Relaxed structures: LiPd2Sn

In LiPd2Sn, every Pd atom was replaced by Co or Ni. Each began in the structure of LiPd2Sn, and the atoms and the lattice relaxed within its symmetry.

LiPd2Sn (Fm-3m), relaxed in BLYP (VASP):
{"group": "Fm-3m", "cell": {"a": 6.482}, "sites": [["Li", "4b", 0, 0, 0.5], ["Pd", "8c", 0.25, 0.25, 0.25], ["Sn", "4a", 0, 0, 0]]}

LiCo2Sn (Fm-3m), relaxed in BLYP (VASP):
{"group": "Fm-3m", "cell": {"a": 6.035}, "sites": [["Co", "8c", 0.25, 0.25, 0.25], ["Li", "4b", 0, 0, 0.5], ["Sn", "4a", 0, 0, 0]]}

LiCo2Sn (Fm-3m), held on the lattice of LiPd2Sn, spin-polarized, relaxed in PBEsol (our DFT code):
{"group": "Fm-3m", "cell": {"a": 6.253}, "sites": [["Co", "8c", 0.25, 0.25, 0.25], ["Li", "4b", 0, 0, 0.5], ["Sn", "4a", 0, 0, 0]]}
